Relaxed structures: Sn3Ge2

A uniaxial stress strained Sn3Ge2 along [001]. Positive strain is tensile. Indices refer to the conventional cell of the ordered crystal (Imm2). The atoms and the rest of the lattice relaxed, so that the only stress is the imposed one.

Sn3Ge2 (Imm2), -0.5% uniaxial strain along [001], relaxed in r2SCAN (VASP):
{"group": "Imm2", "cell": {"a": 4.399, "b": 22.08, "c": 6.157}, "sites": [["Ge", "2a", 0, 0, 0.4915], ["Ge", "2b", 0, 0.5, 0.7739], ["Ge", "4d", 0, 0.088, 0.743], ["Sn", "4d", 0, 0.1905, 0.5181], ["Sn", "4d", 0, 0.3019, 0.7417], ["Sn", "4d", 0, 0.4088, 0.4895]]}

Sn3Ge2 (Imm2), -0.5% uniaxial strain along [001], relaxed in PBEsol (VASP):
{"group": "Imm2", "cell": {"a": 4.378, "b": 22.014, "c": 6.144}, "sites": [["Ge", "2a", 0, 0, 0.7753], ["Ge", "2b", 0, 0.5, 0.4901], ["Ge", "4d", 0, 0.4124, 0.7433], ["Sn", "4d", 0, 0.091, 0.49], ["Sn", "4d", 0, 0.1982, 0.7402], ["Sn", "4d", 0, 0.3099, 0.5189]]}

Sn3Ge2 (Imm2), -1% uniaxial strain along [001], relaxed in r2SCAN (VASP):
{"group": "Imm2", "cell": {"a": 4.406, "b": 22.111, "c": 6.126}, "sites": [["Ge", "2a", 0, 0, 0.4914], ["Ge", "2b", 0, 0.5, 0.7741], ["Ge", "4d", 0, 0.088, 0.7431], ["Sn", "4d", 0, 0.1904, 0.5181], ["Sn", "4d", 0, 0.3019, 0.7416], ["Sn", "4d", 0, 0.4088, 0.4895]]}

Sn3Ge2 (Imm2), -1% uniaxial strain along [001], relaxed in PBEsol (VASP):
{"group": "Imm2", "cell": {"a": 4.386, "b": 22.045, "c": 6.113}, "sites": [["Ge", "2a", 0, 0, 0.2244], ["Ge", "2b", 0, 0.5, 0.5101], ["Ge", "4d", 0, 0.4124, 0.2566], ["Sn", "4d", 0, 0.091, 0.51], ["Sn", "4d", 0, 0.1983, 0.2599], ["Sn", "4d", 0, 0.3099, 0.4812]]}

Sn3Ge2 (Imm2), -1.5% uniaxial strain along [001], relaxed in r2SCAN (VASP):
{"group": "Imm2", "cell": {"a": 4.414, "b": 22.142, "c": 6.095}, "sites": [["Ge", "2a", 0, 0, 0.4912], ["Ge", "2b", 0, 0.5, 0.7743], ["Ge", "4d", 0, 0.0879, 0.7432], ["Sn", "4d", 0, 0.1904, 0.5182], ["Sn", "4d", 0, 0.3018, 0.7415], ["Sn", "4d", 0, 0.4088, 0.4895]]}

Sn3Ge2 (Imm2), -1.5% uniaxial strain along [001], relaxed in PBEsol (VASP):
{"group": "Imm2", "cell": {"a": 4.395, "b": 22.076, "c": 6.082}, "sites": [["Ge", "2a", 0, 0, 0.2241], ["Ge", "2b", 0, 0.5, 0.5103], ["Ge", "4d", 0, 0.4124, 0.2565], ["Sn", "4d", 0, 0.091, 0.51], ["Sn", "4d", 0, 0.1983, 0.2601], ["Sn", "4d", 0, 0.3099, 0.4813]]}

Sn3Ge2 (Imm2), -1.5% uniaxial strain along [001], other dimensions held, relaxed in r2SCAN (VASP):
{"group": "Imm2", "cell": {"a": 4.392, "b": 22.052, "c": 6.095}, "sites": [["Ge", "2a", 0, 0, 0.7744], ["Ge", "2b", 0, 0.5, 0.4909], ["Ge", "4d", 0, 0.4122, 0.7432], ["Sn", "4d", 0, 0.0912, 0.4895], ["Sn", "4d", 0, 0.1982, 0.7412], ["Sn", "4d", 0, 0.3097, 0.5184]]}

Sn3Ge2 (Imm2), -1.5% uniaxial strain along [001], other dimensions held, relaxed in PBEsol (VASP):
{"group": "Imm2", "cell": {"a": 4.371, "b": 21.982, "c": 6.082}, "sites": [["Ge", "2a", 0, 0, 0.776], ["Ge", "2b", 0, 0.5, 0.4894], ["Ge", "4d", 0, 0.4125, 0.7435], ["Sn", "4d", 0, 0.091, 0.4901], ["Sn", "4d", 0, 0.1983, 0.7396], ["Sn", "4d", 0, 0.31, 0.5191]]}
